Trigonal VSn2S5Se from first principles

VSn2S5Se was derived from TiSn2S5Se (P3m1; itself made from SnS2 by substitution) by replacing Ti by Zr, then replacing Zr by V.

The geometry is from rVV10 (our DFT code, 420 eV cutoff) under symmetry constraints. Values from r2SCAN+D3(BJ) (our DFT code) and the hybrid HSE06+D3(BJ) (our DFT code) follow a separate relaxation.

Computing times, on virtual CPUs of a shared AMD EPYC server
Method | k-points | One run
rVV10 (our DFT code) | 11×11×2 | 98 s on 1 CPU
r2SCAN+D3(BJ) (our DFT code) | 11×11×2 | 1.9 min on 1 CPU
HISS (our DFT code) | 6×6×1 | 2.2 min on 2 CPUs
HSE06+D3(BJ) (our DFT code) | 10×10×2 | 6.8 min on 8 CPUs
PBEsol+DMFT (w2dynamics) | 10×10×2 | not given
One run is the wall time to compute the 9-atom cell from scratch, at fixed geometry with those k-points, plus any analysis of its bands, orbitals and charges, which differs between methods. DMFT's k-points and times are for primitive cells, which can have fewer atoms, and one run covers its bands and all the iterations of its loop.

A machine-learned potential finds that this structure, once disturbed, distorts and gains at least 7 meV per atom. The formation energy's elemental references include the S8 molecule. HSE06+D3(BJ) (our DFT code): In tests on layered crystals, this functional made a layer's own lattice about 1% too small, and put the layers about 3% too close. The density of states is a broadened average over interpolated bands, and can be 20% or more from the value at the Fermi level itself. Bulk VSn2S5Se was computed with parallel spins. At its relaxed geometry under rVV10, the lower of two antiparallel starts ends within 15 meV per magnetic atom, so the true order is left open. The geometry comes from the rVV10 functional, which tends to make lattice constants too large, by up to about 3%.

The crystal is trigonal (P3m1). Its primitive cell in POSCAR format:
VSn2S5Se
1.0
3.6419 0 0
-1.8209 3.154 0
0 0 17.555
S V Se Sn
5 1 1 2
Direct
0.6667 0.3333 0.0813
0 0 0.2484
0.6667 0.3333 0.422
0.6667 0.3333 0.7457
0 0 0.9078
0.3333 0.6667 0.6768
0 0 0.5885
0.3333 0.6667 0.9945
0.3333 0.6667 0.335

At 0 K, rVV10 finds it unstable, with imaginary vibration at the zone centre (down to 75i cm⁻¹).

Property | rVV10 | r2SCAN+D3(BJ) | HSE06+D3(BJ)
Formation energy (eV/atom) | −0.559 | −0.683 | −0.701
Spin moment per atom (μB) | 0.11 | 0.11 | 0.11
Volume per atom (Å³) | 22.40 | 21.87 | 20.68
Density of states at E_F (states/eV per atom) | 0.30 | 0.17 | n/a

It has no band gap in rVV10, and the states at the Fermi level are mainly V d. BEEF-vdW in the program VASP disagrees on the volume per atom, giving 24.22 Å³. Dynamical mean-field theory (PBEsol+DMFT in w2dynamics; U = 4.9 eV and J = 0.64 eV on V d; a static U of 3 eV on S p and 3 eV on Se p) describes the paramagnet at 600 K. Such results depend on U and J, and some true Mott insulators stay metals. The paramagnet is a metal whose quasiparticles are damped, so its mass enhancement is rough. It has a mass enhancement of 2.0 and unscreened d moments of up to 1.1 μB.